Relaxed structures: Sc2Si2O7

Films of Sc2Si2O7 with (110) faces were cut to different thicknesses. Each has the bulk's composition, and bare surfaces. The in-plane lattice was held at the bulk's, and all atoms relaxed.

The (110) surface of Sc2Si2O7 (C2/m), 5.1 Å film, relaxed in PBE (VASP):
11
Lattice="4.7368 0.0009 0 -0.7318 5.3538 0 0 0 17.0439" pbc="T T F"
O 1.51 1.064 6.512
O 3.306 3.316 6.496
Sc -0.074 4.674 7.087
Si 2.312 2.269 7.277
O 1.207 3.342 7.999
O 3.101 1.535 8.522
O -0.473 5.081 9.044
Si 3.89 0.801 9.766
Sc 0.809 3.749 9.957
O -0.044 2.006 10.532
O 2.165 5.108 10.548

The (110) surface of Sc2Si2O7 (C2/m), 10.2 Å film, relaxed in PBE (VASP):
22
Lattice="4.7368 0.0009 0 -0.7318 5.3538 0 0 0 22.167" pbc="T T F"
O 3.234 3.366 6.421
O 1.559 1.026 6.658
Sc -0.065 4.608 7.098
Si 2.325 2.322 7.301
O 1.201 3.321 8.078
O 3.315 1.761 8.502
O 4.03 4.912 8.984
Si 3.851 0.76 9.66
Sc 0.72 3.648 10.122
O 2.575 0.092 10.449
O 0.054 1.703 10.632
O 2.145 2.901 11.535
O -0.376 4.512 11.718
Sc 1.479 0.956 12.045
Si 3.085 3.846 12.507
O 2.174 5.047 13.183
O 3.621 2.844 13.665
O 0.998 1.283 14.089
Si -0.126 2.282 14.866
Sc 1.533 5.35 15.069
O 0.64 3.578 15.509
O 3.702 1.239 15.746

The (110) surface of Sc2Si2O7 (C2/m), 15.4 Å film, relaxed in PBE (VASP):
33
Lattice="4.7368 0.0009 0 -0.7318 5.3538 0 0 0 27.2901" pbc="T T F"
O 3.234 3.366 6.417
O 1.557 1.034 6.643
Sc -0.064 4.614 7.08
Si 2.32 2.325 7.297
O 1.197 3.329 8.07
O 3.291 1.764 8.512
O 4.034 4.929 8.959
Si 3.857 0.765 9.659
Sc 0.719 3.659 10.112
O 2.588 0.087 10.46
O 0.059 1.729 10.614
O 2.126 2.902 11.619
O -0.433 4.574 11.625
Sc 1.462 0.94 12.054
Si 3.072 3.926 12.497
O 2.127 5.058 13.233
O 3.834 3.07 13.645
O 0.805 1.081 14.057
Si -0.14 2.213 14.793
Sc 1.47 5.2 15.236
O 3.365 1.565 15.665
O 0.806 3.237 15.671
O 2.873 4.41 16.676
O 1.076 0.698 16.83
Sc 2.213 2.48 17.178
Si 4.544 0.021 17.631
O 3.635 1.211 18.331
O -0.359 4.375 18.778
O 1.735 2.81 19.22
Si 0.612 3.814 19.993
Sc 2.996 1.526 20.21
O 1.375 5.105 20.647
O -0.302 2.773 20.873
